Relaxed structures: GaN

The outermost plane of Ga on both faces of a (10-10) film of GaN was replaced by Al, Sc or In. The film has 16 atoms in its cell. They relaxed, at the in-plane lattice that an earlier step gave it.

A (10-10) film of GaN, about 11 Å thick, relaxed in PBE (VASP):
16
Lattice="3.2189 0 0 0 5.2444 0 0 0 22.2923" pbc="T T F"
N 1.609 3.29 6.518
Ga 1.609 5.099 6.777
Ga 0 2.663 7.32
N 0 0.694 7.404
Ga 0 0.002 9.337
N 0 3.283 9.285
N 1.609 0.671 10.216
Ga 1.609 2.652 10.189
Ga 1.609 0.03 12.103
N 1.609 3.294 12.077
N 0 0.661 13.007
Ga 0 2.624 12.956
N 0 3.316 14.888
Ga 0 0.041 14.972
Ga 1.609 2.477 15.515
N 1.609 0.668 15.775

A (10-10) film of GaN, about 11 Å thick, with Al for the outermost Ga, relaxed in PBE (VASP):
16
Lattice="3.2189 0 0 0 5.2444 0 0 0 22.2561" pbc="T T F"
N 1.609 3.363 6.568
Al 1.609 5.128 6.818
N 0 0.669 7.345
Ga 0 2.671 7.305
N 0 3.262 9.284
Ga 0 5.225 9.311
N 1.609 0.651 10.186
Ga 1.609 2.631 10.178
Ga 1.609 0.009 12.078
N 1.609 3.273 12.07
Ga 0 2.602 12.945
N 0 0.64 12.972
N 0 3.291 14.911
Ga 0 0.049 14.951
Al 1.609 2.506 15.438
N 1.609 0.741 15.688

A (10-10) film of GaN, about 11 Å thick, with Sc for the outermost Ga, relaxed in PBE (VASP):
16
Lattice="3.2189 0 0 0 5.2444 0 0 0 22.2561" pbc="T T F"
Sc 1.609 0.028 6.389
N 1.609 3.264 6.424
Ga 0 2.682 7.34
N 0 0.657 7.438
N 0 3.256 9.256
Ga 0 5.225 9.301
N 1.609 0.634 10.214
Ga 1.609 2.611 10.173
N 1.609 3.257 12.042
Ga 1.609 5.233 12.083
N 0 0.634 13
Ga 0 2.602 12.955
N 0 3.279 14.818
Ga 0 0.059 14.916
N 1.609 0.642 15.832
Sc 1.609 2.65 15.867

A (10-10) film of GaN, about 11 Å thick, with In for the outermost Ga, relaxed in PBE (VASP):
16
Lattice="3.2189 0 0 0 5.2444 0 0 0 22.2561" pbc="T T F"
N 1.609 3.088 6.338
In 1.609 5.16 6.419
Ga 0 2.666 7.314
N 0 0.743 7.484
N 0 3.312 9.238
Ga 0 0.028 9.321
N 1.609 0.692 10.225
Ga 1.609 2.667 10.158
N 1.609 3.314 12.031
Ga 1.609 0.045 12.098
Ga 0 2.65 12.935
N 0 0.69 13.018
N 0 3.365 14.772
Ga 0 0.043 14.942
In 1.609 2.538 15.837
N 1.609 0.466 15.918
